Relaxed structures: Y2BiO2

Biaxial strain was applied to Y2BiO2 in the (100) plane. Positive strain is tensile. The atoms and the rest of the lattice relaxed, so that the only stress is the imposed one.

Y2BiO2 (I4/mmm), relaxed in rev-vdW-DF2 (CP2K):
{"group": "I4/mmm", "cell": {"a": 3.883, "c": 13.495}, "sites": [["Bi", "2a", 0, 0, 0], ["O", "4d", 0, 0.5, 0.25], ["Y", "4e", 0, 0, 0.3316]]}

Y2BiO2 (I4/mmm), -2.4% biaxial strain in the (100) plane, relaxed in r2SCAN (our DFT code):
{"group": "Immm", "cell": {"a": 3.776, "b": 3.954, "c": 13.166}, "sites": [["Bi", "2a", 0, 0, 0], ["O", "4j", 0, 0.5, 0.2528], ["Y", "4i", 0, 0, 0.3326]]}

Y2BiO2 (I4/mmm), -2.4% biaxial strain in the (100) plane, relaxed in PBEsol (our DFT code):
{"group": "Immm", "cell": {"a": 3.745, "b": 3.92, "c": 13.028}, "sites": [["Bi", "2a", 0, 0, 0], ["O", "4j", 0, 0.5, 0.253], ["Y", "4i", 0, 0, 0.3332]]}

Y2BiO2 (I4/mmm), -2.4% biaxial strain in the (100) plane, relaxed in HSE06 (our DFT code):
{"group": "Immm", "cell": {"a": 3.768, "b": 3.936, "c": 13.182}, "sites": [["Bi", "2a", 0, 0, 0], ["O", "4j", 0, 0.5, 0.2529], ["Y", "4i", 0, 0, 0.3321]]}

Y2BiO2 (I4/mmm), -1.2% biaxial strain in the (100) plane, relaxed in r2SCAN (our DFT code):
{"group": "Immm", "cell": {"a": 3.823, "b": 3.915, "c": 13.328}, "sites": [["Bi", "2a", 0, 0, 0], ["O", "4j", 0, 0.5, 0.2514], ["Y", "4i", 0, 0, 0.332]]}

Y2BiO2 (I4/mmm), -1.2% biaxial strain in the (100) plane, relaxed in PBEsol (our DFT code):
{"group": "Immm", "cell": {"a": 3.791, "b": 3.881, "c": 13.188}, "sites": [["Bi", "2a", 0, 0, 0], ["O", "4j", 0, 0.5, 0.2515], ["Y", "4i", 0, 0, 0.3326]]}

Y2BiO2 (I4/mmm), -1.2% biaxial strain in the (100) plane, relaxed in HSE06 (our DFT code):
{"group": "Immm", "cell": {"a": 3.814, "b": 3.899, "c": 13.345}, "sites": [["Bi", "2a", 0, 0, 0], ["O", "4j", 0, 0.5, 0.2514], ["Y", "4i", 0, 0, 0.3314]]}

Y2BiO2 (I4/mmm), +1.2% biaxial strain in the (100) plane, relaxed in r2SCAN (our DFT code):
{"group": "Immm", "cell": {"a": 3.824, "b": 3.915, "c": 13.651}, "sites": [["Bi", "2a", 0, 0, 0], ["O", "4j", 0, 0.5, 0.2514], ["Y", "4i", 0, 0, 0.3309]]}

Y2BiO2 (I4/mmm), +1.2% biaxial strain in the (100) plane, relaxed in PBEsol (our DFT code):
{"group": "Immm", "cell": {"a": 3.794, "b": 3.883, "c": 13.509}, "sites": [["Bi", "2a", 0, 0, 0], ["O", "4j", 0, 0.5, 0.2515], ["Y", "4i", 0, 0, 0.3315]]}

Y2BiO2 (I4/mmm), +1.2% biaxial strain in the (100) plane, relaxed in HSE06 (our DFT code):
{"group": "Immm", "cell": {"a": 3.822, "b": 3.907, "c": 13.669}, "sites": [["Bi", "2a", 0, 0, 0], ["O", "4j", 0, 0.5, 0.2514], ["Y", "4i", 0, 0, 0.3302]]}

Y2BiO2 (I4/mmm), +2.4% biaxial strain in the (100) plane, relaxed in r2SCAN (our DFT code):
{"group": "Immm", "cell": {"a": 3.791, "b": 3.962, "c": 13.813}, "sites": [["Bi", "2a", 0, 0, 0], ["O", "4j", 0, 0.5, 0.2525], ["Y", "4i", 0, 0, 0.3303]]}

Y2BiO2 (I4/mmm), +2.4% biaxial strain in the (100) plane, relaxed in PBEsol (our DFT code):
{"group": "Immm", "cell": {"a": 3.761, "b": 3.929, "c": 13.669}, "sites": [["Bi", "2a", 0, 0, 0], ["O", "4j", 0, 0.5, 0.2527], ["Y", "4i", 0, 0, 0.3308]]}

Y2BiO2 (I4/mmm), +2.4% biaxial strain in the (100) plane, relaxed in LDA (GPAW):
{"group": "Immm", "cell": {"a": 3.715, "b": 3.883, "c": 13.491}, "sites": [["Bi", "2a", 0, 0, 0], ["O", "4j", 0, 0.5, 0.2528], ["Y", "4i", 0, 0, 0.3312]]}

Y2BiO2 (I4/mmm), +2.4% biaxial strain in the (100) plane, relaxed in rMS-RPBEl (VASP):
{"group": "Immm", "cell": {"a": 3.815, "b": 3.981, "c": 13.925}, "sites": [["Bi", "2a", 0, 0, 0], ["O", "4j", 0, 0.5, 0.2523], ["Y", "4i", 0, 0, 0.3298]]}

Y2BiO2 (I4/mmm), +2.4% biaxial strain in the (100) plane, relaxed in r2SCAN+SOC (our DFT code):
{"group": "Immm", "cell": {"a": 3.796, "b": 3.971, "c": 13.699}, "sites": [["Bi", "2a", 0, 0, 0], ["O", "4j", 0, 0.5, 0.2525], ["Y", "4i", 0, 0, 0.3306]]}

Y2BiO2 (I4/mmm), +2.4% biaxial strain in the (100) plane, relaxed in HSE06 (our DFT code):
{"group": "Immm", "cell": {"a": 3.793, "b": 3.953, "c": 13.831}, "sites": [["Bi", "2a", 0, 0, 0], ["O", "4j", 0, 0.5, 0.2525], ["Y", "4i", 0, 0, 0.3295]]}

Y2BiO2 (I4/mmm), +2.4% biaxial strain in the (100) plane, relaxed in rev-vdW-DF2 (CP2K):
{"group": "Immm", "cell": {"a": 3.807, "b": 3.976, "c": 13.819}, "sites": [["Bi", "2a", 0, 0, 0], ["O", "4j", 0, 0.5, 0.2525], ["Y", "4i", 0, 0, 0.3304]]}

Y2BiO2 (I4/mmm), +2.4% biaxial strain in the (100) plane, other dimensions held, relaxed in r2SCAN (our DFT code):
{"group": "Immm", "cell": {"a": 3.869, "b": 3.962, "c": 13.813}, "sites": [["Bi", "2a", 0, 0, 0], ["O", "4j", 0, 0.5, 0.2512], ["Y", "4i", 0, 0, 0.3292]]}

Y2BiO2 (I4/mmm), +2.4% biaxial strain in the (100) plane, other dimensions held, relaxed in PBEsol (our DFT code):
{"group": "Immm", "cell": {"a": 3.837, "b": 3.929, "c": 13.669}, "sites": [["Bi", "2a", 0, 0, 0], ["O", "4j", 0, 0.5, 0.2514], ["Y", "4i", 0, 0, 0.3297]]}

Y2BiO2 (I4/mmm), +2.4% biaxial strain in the (100) plane, other dimensions held, relaxed in HSE06 (our DFT code):
{"group": "Immm", "cell": {"a": 3.861, "b": 3.953, "c": 13.831}, "sites": [["Bi", "2a", 0, 0, 0], ["O", "4j", 0, 0.5, 0.2513], ["Y", "4i", 0, 0, 0.3286]]}
